Trigonal In4Ga2As3Sb3 from first principles

The starting structure is that of InSb (F-43m), with 1/3 of the In replaced by Ga and 1/2 of the Sb replaced by As in one ordered arrangement.

VASP relaxed the cell in PBEsol, with PBE PAW potentials (Ga_d, As, In_d, Sb), a 520 eV cutoff, Gaussian smearing of 0.1 eV. A copy was also relaxed with the machine-learned potential PET-MAD-S 1.6.

Computing times, on virtual CPUs of a shared server
Method | k-points | One run
PBEsol (VASP) | 6×6×1 | not given
r2SCAN (GPAW) | 6×6×1 | 13 min on 6 CPUs
HSE06 (VASP) | 4×4×1 | not given
PET-MAD-S 1.6 | n/a | under 1 s on 1 CPU
One run is the wall time to compute the 12-atom cell from scratch, at fixed geometry with those k-points, plus any analysis of its bands, orbitals and charges, which differs between methods.

The crystal is trigonal, P3m1 (No. 156), with a = 4.365 Å, c = 21.480 Å. Its sites are Ga 1b (1/3, 2/3, 0.1706), 1c (2/3, 1/3, 0.3162); As 1a (0, 0, 0.1396), 1b (1/3, 2/3, 0.2856), 1b (1/3, 2/3, 0.7950); In 1a (0, 0, 0.0174), 1a (0, 0, 0.4911), 1b (1/3, 2/3, 0.6729), 1c (2/3, 1/3, 0.8348); Sb 1c (2/3, 1/3, 0.4399), 1a (0, 0, 0.6212), 1c (2/3, 1/3, 0.9655).

Method | Formation energy (eV/atom) | Volume per atom (Å³) | Bulk modulus (GPa)
PBEsol | −0.092 | 29.54 | n/a
PET-MAD-S 1.6 | −0.249 | 29.73 | 49

It has no band gap in PBEsol.

At 0 K, PET-MAD-S 1.6 finds no imaginary vibration in a supercell of 48 atoms.